Relaxed structures: NbV3Te8

Sheets with different numbers of (0001) layers were taken from layered NbV3Te8, stacked as in the bulk. Each sheet stands free in vacuum, and its atoms and in-plane lattice relaxed.

NbV3Te8 (R-3m), spin-polarized, relaxed in rVV10:
{"group": "R-3m", "cell": {"a": 7.375, "c": 20.93}, "sites": [["Nb", "3a", 0, 0, 0], ["Te", "6c", 0, 0, 0.2508], ["Te", "18h", 0.0078, 0.5039, 0.2482], ["V", "9e", 0, 0.5, 0]]}

NbV3Te8 (R-3m), spin-polarized, relaxed in r2SCAN+rVV10:
{"group": "R-3m", "cell": {"a": 7.347, "c": 20.794}, "sites": [["Nb", "3a", 0, 0, 0], ["Te", "6c", 0, 0, 0.2514], ["Te", "18h", 0.0065, 0.5033, 0.2493], ["V", "9e", 0, 0.5, 0]]}

A sheet of NbV3Te8 (R-3m), 1 layer, spin-polarized, relaxed in r2SCAN+D3(BJ):
12
Lattice="7.3341 0 0 -3.667 6.3515 0 0 0 16.5616" pbc="T T F"
Te 1.871 1.081 6.53
Te 5.463 1.081 6.53
Te 3.667 4.19 6.53
Te 0 4.234 6.579
Nb 0 0 8.281
V 3.667 0 8.281
V -1.834 3.176 8.281
V 1.834 3.176 8.281
Te 3.667 2.117 9.983
Te 0 2.161 10.032
Te -1.796 5.271 10.032
Te 1.796 5.271 10.032

A sheet of NbV3Te8 (R-3m), 1 layer, spin-polarized, relaxed in rVV10:
12
Lattice="7.3567 0 0 -3.6783 6.371 0 0 0 16.5616" pbc="T T F"
Te 1.885 1.088 6.495
Te 5.472 1.088 6.495
Te 3.678 4.195 6.495
Te 0 4.247 6.557
Nb 0 0 8.281
V 3.678 0 8.281
V -1.839 3.186 8.281
V 1.839 3.186 8.281
Te 3.678 2.124 10.005
Te 0 2.176 10.067
Te -1.794 5.283 10.067
Te 1.794 5.283 10.067

A sheet of NbV3Te8 (R-3m), 1 layer, spin-polarized, relaxed in r2SCAN+rVV10:
12
Lattice="7.3338 0 0 -3.6669 6.3513 0 0 0 16.5616" pbc="T T F"
Te 1.872 1.081 6.53
Te 5.462 1.081 6.53
Te 3.667 4.19 6.53
Te 0 4.234 6.58
Nb 0 0 8.281
V 3.667 0 8.281
V -1.833 3.176 8.281
V 1.833 3.176 8.281
Te 3.667 2.117 9.981
Te 0 2.161 10.031
Te -1.795 5.271 10.031
Te 1.795 5.271 10.031

A sheet of NbV3Te8 (R-3m), 2 layers, spin-polarized, relaxed in r2SCAN+D3(BJ):
24
Lattice="7.3544 0 0 -3.6772 6.3691 0 0 0 23.5407" pbc="T T F"
Te 1.864 1.076 6.522
Te 5.49 1.076 6.522
Te 3.677 4.217 6.522
Te 0 4.246 6.869
V 3.677 0.218 8.319
V 2.028 3.075 8.319
V 5.327 3.075 8.319
Nb 0 0 8.35
Te 0 2.196 9.985
Te -1.775 5.271 9.985
Te 1.775 5.271 9.985
Te 3.677 2.123 10.203
Te 0 0 13.337
Te -1.775 3.221 13.556
Te 1.775 3.221 13.556
Te 0 6.296 13.556
V 0 1.905 15.222
Nb 3.677 2.123 15.19
V -2.028 5.417 15.222
V 2.028 5.417 15.222
Te 0 4.246 16.672
Te 1.813 1.047 17.019
Te 5.541 1.047 17.019
Te 3.677 4.276 17.019

A sheet of NbV3Te8 (R-3m), 2 layers, spin-polarized, relaxed in rVV10:
24
Lattice="7.3925 0 0 -3.6963 6.4021 0 0 0 23.5407" pbc="T T F"
Te 1.884 1.088 6.466
Te 5.508 1.088 6.466
Te 3.696 4.227 6.466
Te 0 4.268 6.816
Nb 0 0 8.313
V 3.696 0.232 8.302
V 2.049 3.085 8.302
V 5.343 3.085 8.302
Te 0 2.214 9.998
Te -1.779 5.295 9.998
Te 1.779 5.295 9.998
Te 3.696 2.134 10.219
Te 0 0 13.322
Te -1.779 3.241 13.543
Te 1.779 3.241 13.543
Te 0 6.322 13.543
V 0 1.902 15.239
Nb 3.696 2.134 15.228
V -2.049 5.451 15.239
V 2.049 5.451 15.239
Te 0 4.268 16.725
Te 1.812 1.046 17.075
Te 5.58 1.046 17.075
Te 3.696 4.31 17.075

A sheet of NbV3Te8 (R-3m), 2 layers, spin-polarized, relaxed in r2SCAN+rVV10:
24
Lattice="7.3602 0 0 -3.6801 6.3741 0 0 0 23.5407" pbc="T T F"
Te 1.867 1.078 6.511
Te 5.494 1.078 6.511
Te 3.68 4.219 6.511
Te 0 4.249 6.854
Nb 0 0 8.336
V 3.68 0.218 8.308
V 2.029 3.078 8.308
V 5.332 3.078 8.308
Te 0 2.198 9.974
Te -1.776 5.275 9.974
Te 1.776 5.275 9.974
Te 3.68 2.125 10.194
Te 0 0 13.347
Te -1.776 3.224 13.567
Te 1.776 3.224 13.567
Te 0 6.301 13.567
V 0 1.907 15.232
Nb 3.68 2.125 15.205
V -2.029 5.421 15.232
V 2.029 5.421 15.232
Te 0 4.249 16.686
Te 1.813 1.047 17.03
Te 5.547 1.047 17.03
Te 3.68 4.28 17.03
